K2Ni2Ge2O7 (P-31m)

The starting structure is that of K2Mg2Si2O7 (P-31m), with Mg replaced by Ni, and Si replaced by Ge.

VASP relaxed the atoms and the lattice in PBE+U, with PBE PAW potentials (O, K_sv, Ni_pv, Ge_d), a 520 eV cutoff, Gaussian smearing of 0.05 eV, U = 6.2 eV on Ni d and 5×5×2 k-points along the computed cell's own vectors. r2SCAN was run once at that geometry, with no U, from the same starting spins. The spins are collinear and spin–orbit coupling is left out, so no moment has an orbital part. An atom's moment is the part within a sphere round it, so the atoms' moments needn't add up to the cell's. In a test, such moments on V to Ni lay typically 0.2 to 0.4 μB from measured ordered moments. In a test, a search of spin orders like the one below ended with antiparallel spins for three in four known antiferromagnets, and with parallel ones for seven in eight ferromagnets.

Computing times, on virtual CPUs of a shared Intel Xeon server
Method | k-points | Work | Runs | Total CPU time
PBE+U (VASP) | 5×5×2 | 1 cell of 26 atoms, relaxed | 7 | 2.5 h
r2SCAN (VASP) | 5×5×2 | 1 cell of 26 atoms, fixed geometry | 1 | 64 min
A total includes any relaxation, mostly from another method's geometry, and further runs for band edges, spin states, other properties or references, whose cells and meshes can differ.

The PBE+U formation energy is against the pure elements, each relaxed by the same method but with no U on Ni. It includes the fitted corrections of Wang et al. (2021) that the Materials Project uses: −0.687 eV for each O and −2.541 eV for each Ni. In a test on known compounds, such values lay typically 0.05 eV per atom from measured enthalpies, and over 0.18 in one case of ten. It doesn't show whether the crystal is stable against other compounds.

Net spin moment of the 26-atom cell: PBE+U gives 0.00 μB, r2SCAN gives 0.00 μB
Formation energy: PBE+U gives −1.851 eV/atom
Volume: PBE+U gives 12.46 Å³ per atom

In PBE+U the state given has antiparallel spins that cancel, and a gap at the computed k-points. Its spins started with sizes of 3 μB on Ni. The cell was doubled to hold this order. The crystal was first relaxed from a start with parallel spins, and two other patterns of signs were then tried at that geometry. The lower lay 1 meV per atom of Ni below the first state, so it was relaxed in its turn and is the one given. The first had parallel spins, with a net moment of 8.00 μB for this cell. So small a difference leaves the true order open. The relaxation kept the symmetry of the atoms and their starting spins. Any distortions of under 0.02 Å were then averaged out.

The crystal is trigonal (P-31m). Its 26-atom cell in JSON:
{"lattice_angstrom": [[5.2419, 0.0, 0.0], [-2.6209, 4.5396, 0.0], [0.0, 0.0, 13.6103]], "species": ["O", "O", "O", "O", "O", "O", "O", "O", "O", "O", "O", "O", "O", "O", "K", "K", "K", "K", "Ni", "Ni", "Ni", "Ni", "Ge", "Ge", "Ge", "Ge"], "fractional": [[0.0, 0.0, 0.25], [0.6679, 0.0, 0.0883], [0.3321, 0.3321, 0.0883], [0.0, 0.6679, 0.0883], [0.3321, 0.0, 0.4117], [0.6679, 0.6679, 0.4117], [0.0, 0.3321, 0.4117], [0.0, 0.0, 0.75], [0.6679, 0.0, 0.5883], [0.3321, 0.3321, 0.5883], [0.0, 0.6679, 0.5883], [0.3321, 0.0, 0.9117], [0.6679, 0.6679, 0.9117], [0.0, 0.3321, 0.9117], [0.3333, 0.6667, 0.25], [0.6667, 0.3333, 0.25], [0.3333, 0.6667, 0.75], [0.6667, 0.3333, 0.75], [0.6667, 0.3333, 0.0], [0.3333, 0.6667, 0.0], [0.6667, 0.3333, 0.5], [0.3333, 0.6667, 0.5], [0.0, 0.0, 0.385], [0.0, 0.0, 0.115], [0.0, 0.0, 0.885], [0.0, 0.0, 0.615]]}

Spin moments in μB, in the same order of atoms:
PBE+U: 0.00 0.00 0.00 0.00 0.00 0.00 0.00 0.00 0.00 0.00 0.00 0.00 0.00 0.00 0.00 0.00 0.00 0.00 1.80 −1.80 −1.80 1.80 0.00 0.00 0.00 0.00
r2SCAN: 0.00 0.00 0.00 0.00 0.00 0.00 0.00 0.00 0.00 0.00 0.00 0.00 0.00 0.00 0.00 0.00 0.00 0.00 1.70 −1.70 −1.70 1.70 0.00 0.00 0.00 0.00